Relaxed structures: Nb2CN

In Nb2CN, every Nb atom was replaced by Ti or Ta. Each began in the structure of Nb2CN, and the atoms and the lattice relaxed within its symmetry.

Ti2CN (Imm2), relaxed in PBE (GPAW):
{"group": "Imm2", "cell": {"a": 2.967, "b": 5.418, "c": 5.143}, "sites": [["C", "2a", 0, 0, 0.3283], ["N", "2b", 0, 0.5, 0.3392], ["Ti", "4d", 0, 0.2506, 0.6662]]}

Ta2CN (Imm2), relaxed in PBE (GPAW):
{"group": "Imm2", "cell": {"a": 3.004, "b": 5.763, "c": 5.195}, "sites": [["C", "2a", 0, 0, 0.3292], ["N", "2b", 0, 0.5, 0.3374], ["Ta", "4d", 0, 0.2511, 0.6667]]}
